Relaxed structures: MgH2

A uniaxial stress strained MgH2 along [010]. Positive strain is tensile. The atoms and the rest of the lattice relaxed, so that the only stress is the imposed one.

MgH2 (Pbcn), relaxed in HSE06 (VASP):
{"group": "Pbcn", "cell": {"a": 4.471, "b": 5.396, "c": 4.892}, "sites": [["H", "8d", 0.2289, 0.3909, 0.5799], ["Mg", "4c", 0, 0.333, 0.25]]}

MgH2 (Pbcn), relaxed in r2SCAN+D4 (VASP):
{"group": "Pbcn", "cell": {"a": 4.446, "b": 5.363, "c": 4.872}, "sites": [["H", "8d", 0.2286, 0.3911, 0.5799], ["Mg", "4c", 0, 0.3332, 0.25]]}

MgH2 (Pbcn), relaxed in TM (VASP):
{"group": "Pbcn", "cell": {"a": 4.423, "b": 5.346, "c": 4.857}, "sites": [["H", "8d", 0.2307, 0.3932, 0.5792], ["Mg", "4c", 0, 0.3322, 0.25]]}

MgH2 (Pbcn), -1.6% uniaxial strain along [010], relaxed in HSE06 (VASP):
{"group": "Pbcn", "cell": {"a": 4.499, "b": 5.31, "c": 4.895}, "sites": [["H", "8d", 0.2284, 0.3921, 0.5789], ["Mg", "4c", 0, 0.3309, 0.25]]}

MgH2 (Pbcn), -1.6% uniaxial strain along [010], relaxed in PBEsol (VASP):
{"group": "Pbcn", "cell": {"a": 4.499, "b": 5.3, "c": 4.89}, "sites": [["H", "8d", 0.2295, 0.3957, 0.5775], ["Mg", "4c", 0, 0.3276, 0.25]]}

MgH2 (Pbcn), -1.6% uniaxial strain along [010], relaxed in r2SCAN (VASP):
{"group": "Pbcn", "cell": {"a": 4.49, "b": 5.302, "c": 4.894}, "sites": [["H", "8d", 0.2277, 0.3914, 0.5793], ["Mg", "4c", 0, 0.332, 0.25]]}

MgH2 (Pbcn), -1.6% uniaxial strain along [010], relaxed in r2SCAN+D4 (VASP):
{"group": "Pbcn", "cell": {"a": 4.473, "b": 5.277, "c": 4.875}, "sites": [["H", "8d", 0.2282, 0.3923, 0.5789], ["Mg", "4c", 0, 0.3311, 0.25]]}

MgH2 (Pbcn), -1.6% uniaxial strain along [010], relaxed in TM (VASP):
{"group": "Pbcn", "cell": {"a": 4.455, "b": 5.253, "c": 4.86}, "sites": [["H", "8d", 0.2301, 0.3947, 0.5776], ["Mg", "4c", 0, 0.3294, 0.25]]}

MgH2 (Pbcn), -0.8% uniaxial strain along [010], relaxed in HSE06 (VASP):
{"group": "Pbcn", "cell": {"a": 4.485, "b": 5.353, "c": 4.894}, "sites": [["H", "8d", 0.2286, 0.3915, 0.5795], ["Mg", "4c", 0, 0.332, 0.25]]}

MgH2 (Pbcn), -0.8% uniaxial strain along [010], relaxed in PBEsol (VASP):
{"group": "Pbcn", "cell": {"a": 4.483, "b": 5.343, "c": 4.889}, "sites": [["H", "8d", 0.2298, 0.3949, 0.5782], ["Mg", "4c", 0, 0.329, 0.25]]}

MgH2 (Pbcn), -0.8% uniaxial strain along [010], relaxed in r2SCAN (VASP):
{"group": "Pbcn", "cell": {"a": 4.476, "b": 5.345, "c": 4.893}, "sites": [["H", "8d", 0.228, 0.3908, 0.5798], ["Mg", "4c", 0, 0.3331, 0.25]]}

MgH2 (Pbcn), -0.8% uniaxial strain along [010], relaxed in r2SCAN+D4 (VASP):
{"group": "Pbcn", "cell": {"a": 4.459, "b": 5.32, "c": 4.874}, "sites": [["H", "8d", 0.2284, 0.3916, 0.5794], ["Mg", "4c", 0, 0.3322, 0.25]]}

MgH2 (Pbcn), -0.8% uniaxial strain along [010], relaxed in TM (VASP):
{"group": "Pbcn", "cell": {"a": 4.441, "b": 5.296, "c": 4.858}, "sites": [["H", "8d", 0.2301, 0.3936, 0.5787], ["Mg", "4c", 0, 0.3309, 0.25]]}

MgH2 (Pbcn), +0.8% uniaxial strain along [010], relaxed in HSE06 (VASP):
{"group": "Pbcn", "cell": {"a": 4.458, "b": 5.44, "c": 4.889}, "sites": [["H", "8d", 0.2291, 0.3903, 0.5804], ["Mg", "4c", 0, 0.334, 0.25]]}

MgH2 (Pbcn), +0.8% uniaxial strain along [010], relaxed in PBEsol (VASP):
{"group": "Pbcn", "cell": {"a": 4.453, "b": 5.429, "c": 4.888}, "sites": [["H", "8d", 0.2303, 0.3935, 0.5794], ["Mg", "4c", 0, 0.3315, 0.25]]}

MgH2 (Pbcn), +0.8% uniaxial strain along [010], relaxed in r2SCAN (VASP):
{"group": "Pbcn", "cell": {"a": 4.45, "b": 5.431, "c": 4.889}, "sites": [["H", "8d", 0.2285, 0.3897, 0.5807], ["Mg", "4c", 0, 0.3352, 0.25]]}

MgH2 (Pbcn), +0.8% uniaxial strain along [010], relaxed in r2SCAN+D4 (VASP):
{"group": "Pbcn", "cell": {"a": 4.433, "b": 5.406, "c": 4.871}, "sites": [["H", "8d", 0.2289, 0.3905, 0.5804], ["Mg", "4c", 0, 0.3343, 0.25]]}

MgH2 (Pbcn), +0.8% uniaxial strain along [010], relaxed in TM (VASP):
{"group": "Pbcn", "cell": {"a": 4.411, "b": 5.381, "c": 4.855}, "sites": [["H", "8d", 0.231, 0.3927, 0.5796], ["Mg", "4c", 0, 0.3331, 0.25]]}

MgH2 (Pbcn), +1.6% uniaxial strain along [010], relaxed in HSE06 (VASP):
{"group": "Pbcn", "cell": {"a": 4.445, "b": 5.483, "c": 4.887}, "sites": [["H", "8d", 0.2293, 0.3898, 0.5808], ["Mg", "4c", 0, 0.335, 0.25]]}

MgH2 (Pbcn), +1.6% uniaxial strain along [010], relaxed in PBEsol (VASP):
{"group": "Pbcn", "cell": {"a": 4.439, "b": 5.472, "c": 4.886}, "sites": [["H", "8d", 0.2305, 0.3929, 0.58], ["Mg", "4c", 0, 0.3327, 0.25]]}

MgH2 (Pbcn), +1.6% uniaxial strain along [010], relaxed in r2SCAN (VASP):
{"group": "Pbcn", "cell": {"a": 4.436, "b": 5.474, "c": 4.887}, "sites": [["H", "8d", 0.2287, 0.3892, 0.5811], ["Mg", "4c", 0, 0.3361, 0.25]]}

MgH2 (Pbcn), +1.6% uniaxial strain along [010], relaxed in r2SCAN+D4 (VASP):
{"group": "Pbcn", "cell": {"a": 4.42, "b": 5.449, "c": 4.869}, "sites": [["H", "8d", 0.2291, 0.3899, 0.5808], ["Mg", "4c", 0, 0.3353, 0.25]]}

MgH2 (Pbcn), +1.6% uniaxial strain along [010], relaxed in TM (VASP):
{"group": "Pbcn", "cell": {"a": 4.397, "b": 5.424, "c": 4.853}, "sites": [["H", "8d", 0.2313, 0.3922, 0.58], ["Mg", "4c", 0, 0.3342, 0.25]]}

MgH2 (Pbcn), +1.6% uniaxial strain along [010], other dimensions held, relaxed in HSE06 (VASP):
{"group": "Pbcn", "cell": {"a": 4.471, "b": 5.483, "c": 4.892}, "sites": [["H", "8d", 0.2287, 0.3895, 0.5809], ["Mg", "4c", 0, 0.3347, 0.25]]}

MgH2 (Pbcn), +1.6% uniaxial strain along [010], other dimensions held, relaxed in PBEsol (VASP):
{"group": "Pbcn", "cell": {"a": 4.468, "b": 5.472, "c": 4.889}, "sites": [["H", "8d", 0.2298, 0.3926, 0.5801], ["Mg", "4c", 0, 0.3322, 0.25]]}

MgH2 (Pbcn), +1.6% uniaxial strain along [010], other dimensions held, relaxed in r2SCAN (VASP):
{"group": "Pbcn", "cell": {"a": 4.463, "b": 5.474, "c": 4.891}, "sites": [["H", "8d", 0.2281, 0.389, 0.5812], ["Mg", "4c", 0, 0.3357, 0.25]]}

MgH2 (Pbcn), +1.6% uniaxial strain along [010], other dimensions held, relaxed in r2SCAN+D4 (VASP):
{"group": "Pbcn", "cell": {"a": 4.447, "b": 5.449, "c": 4.872}, "sites": [["H", "8d", 0.2286, 0.3898, 0.5809], ["Mg", "4c", 0, 0.3349, 0.25]]}

MgH2 (Pbcn), +1.6% uniaxial strain along [010], other dimensions held, relaxed in TM (VASP):
{"group": "Pbcn", "cell": {"a": 4.425, "b": 5.424, "c": 4.853}, "sites": [["H", "8d", 0.2307, 0.3921, 0.5802], ["Mg", "4c", 0, 0.3337, 0.25]]}
